Relaxed structures: Sr2TiN2Cl2

In Sr2TiN2Cl2, every Cl atom was replaced by F, Br or I. Each began in the structure of Sr2TiN2Cl2, and the atoms and the lattice relaxed within its symmetry.

Sr2TiN2Cl2 (I4/mmm), unstable to distortion according to a learned potential, relaxed in PBE (CP2K):
{"group": "I4/mmm", "cell": {"a": 4.137, "c": 15.454}, "sites": [["Cl", "4e", 0, 0, 0.1743], ["N", "4c", 0, 0.5, 0], ["Sr", "4e", 0, 0, 0.393], ["Ti", "2a", 0, 0, 0]]}

Sr2TiN2F2 (I4/mmm), unstable to distortion according to a learned potential, relaxed in PBE (CP2K):
{"group": "I4/mmm", "cell": {"a": 4.083, "c": 12.868}, "sites": [["F", "4e", 0, 0, 0.1728], ["N", "4c", 0, 0.5, 0], ["Sr", "4e", 0, 0, 0.3738], ["Ti", "2a", 0, 0, 0]]}

Sr2TiN2Br2 (I4/mmm), unstable to distortion according to a learned potential, relaxed in PBE (CP2K):
{"group": "I4/mmm", "cell": {"a": 4.162, "c": 16.96}, "sites": [["Br", "4e", 0, 0, 0.1705], ["N", "4c", 0, 0.5, 0], ["Sr", "4e", 0, 0, 0.4033], ["Ti", "2a", 0, 0, 0]]}

Sr2TiN2I2 (I4/mmm), unstable to distortion according to a learned potential, relaxed in PBE (CP2K):
{"group": "I4/mmm", "cell": {"a": 4.197, "c": 20.327}, "sites": [["I", "4e", 0, 0, 0.1577], ["N", "4c", 0, 0.5, 0], ["Sr", "4e", 0, 0, 0.4204], ["Ti", "2a", 0, 0, 0]]}
